Relaxed structures: MnPt3

The amount of Ir in MnPt3 was varied, by putting it in place of one Pt atom in cells of 32, 16 and 8 atoms. In each cell the atoms and the lattice relaxed.

MnPt3 (Pm-3m), spin-polarized, relaxed in OFR2 (VASP):
{"group": "Pm-3m", "cell": {"a": 3.886}, "sites": [["Mn", "1a", 0, 0, 0], ["Pt", "3c", 0, 0.5, 0.5]]}

Ir substituting for Pt in MnPt3 (Pm-3m), 4.17% Ir, spin-polarized, relaxed in PBEsol (our DFT code):
{"group": "P4/mmm", "cell": {"a": 7.73, "c": 7.752}, "sites": [["Ir", "1a", 0, 0, 0], ["Mn", "4j", 0.2486, 0.2486, 0], ["Mn", "4k", 0.2496, 0.2496, 0.5], ["Pt", "1b", 0, 0, 0.5], ["Pt", "1c", 0.5, 0.5, 0], ["Pt", "1d", 0.5, 0.5, 0.5], ["Pt", "2e", 0, 0.5, 0.5], ["Pt", "2f", 0, 0.5, 0], ["Pt", "8s", 0, 0.249, 0.2476], ["Pt", "8t", 0.2497, 0.5, 0.2501]]}

Ir substituting for Pt in MnPt3 (Pm-3m), 8.33% Ir, spin-polarized, relaxed in PBEsol (our DFT code):
{"group": "I4/mmm", "cell": {"a": 7.718, "c": 7.756}, "sites": [["Ir", "2a", 0, 0, 0], ["Mn", "8h", 0.2493, 0.2493, 0], ["Pt", "2b", 0, 0, 0.5], ["Pt", "4c", 0, 0.5, 0], ["Pt", "16n", 0, 0.2493, 0.2473]]}

Ir substituting for Pt in MnPt3 (Pm-3m), 16.7% Ir, spin-polarized, relaxed in PBEsol (our DFT code):
{"group": "I4/mmm", "cell": {"a": 5.436, "c": 7.762}, "sites": [["Ir", "2b", 0, 0, 0.5], ["Mn", "4c", 0, 0.5, 0], ["Pt", "2a", 0, 0, 0], ["Pt", "8f", 0.25, 0.25, 0.25]]}

Ir substituting for Pt in MnPt3 (Pm-3m), 16.7% Ir, spin-polarized, relaxed in OFR2 (VASP):
{"group": "I4/mmm", "cell": {"a": 5.456, "c": 7.786}, "sites": [["Ir", "2b", 0, 0, 0.5], ["Mn", "4c", 0, 0.5, 0], ["Pt", "2a", 0, 0, 0], ["Pt", "8f", 0.25, 0.25, 0.25]]}
